Relaxed structures: LaIrSi3

One point defect at a time was put into LaIrSi3: Si vacancy (5-fold site); Ir vacancy. The perfect cell has 25 atoms. Its lattice was held, and the atoms relaxed.

A neutral Si vacancy (5-fold site) in LaIrSi3 (I4mm), 25-atom cell, relaxed in r2SCAN:
{"group": "I4", "cell": {"a": 9.587, "c": 9.868}, "sites": [["Ir", "2a", 0, 0, 0.2635], ["Ir", "8c", 0.0982, 0.7011, 0.7549], ["La", "2a", 0, 0, 0.6066], ["La", "8c", 0.0953, 0.7064, 0.098], ["Si", "4b", 0, 0.5, 0.3606], ["Si", "8c", 0.0969, 0.7004, 0.5144], ["Si", "8c", 0.1056, 0.198, 0.3614], ["Si", "8c", 0.1123, 0.2226, 0.8573]]}

A neutral Si vacancy (5-fold site) in LaIrSi3 (I4mm), 25-atom cell, relaxed in PBE:
{"group": "I4", "cell": {"a": 9.614, "c": 9.892}, "sites": [["Ir", "2a", 0, 0, 0.2598], ["Ir", "8c", 0.0985, 0.7012, 0.7546], ["La", "2a", 0, 0, 0.6035], ["La", "8c", 0.0966, 0.7048, 0.0987], ["Si", "4b", 0, 0.5, 0.3611], ["Si", "8c", 0.0977, 0.7005, 0.5137], ["Si", "8c", 0.1034, 0.1986, 0.3611], ["Si", "8c", 0.1099, 0.2183, 0.8594]]}

A neutral Ir vacancy in LaIrSi3 (I4mm), 25-atom cell, relaxed in PBE:
{"group": "I4", "cell": {"a": 9.614, "c": 9.892}, "sites": [["Ir", "8c", 0.1073, 0.6971, 0.3557], ["La", "2a", 0, 0, 0.21], ["La", "8c", 0.1018, 0.7011, 0.6992], ["Si", "2a", 0, 0, 0.5921], ["Si", "4b", 0, 0.5, 0.463], ["Si", "8c", 0.0938, 0.1878, 0.9621], ["Si", "8c", 0.0979, 0.6982, 0.1137], ["Si", "8c", 0.0993, 0.2067, 0.4607]]}
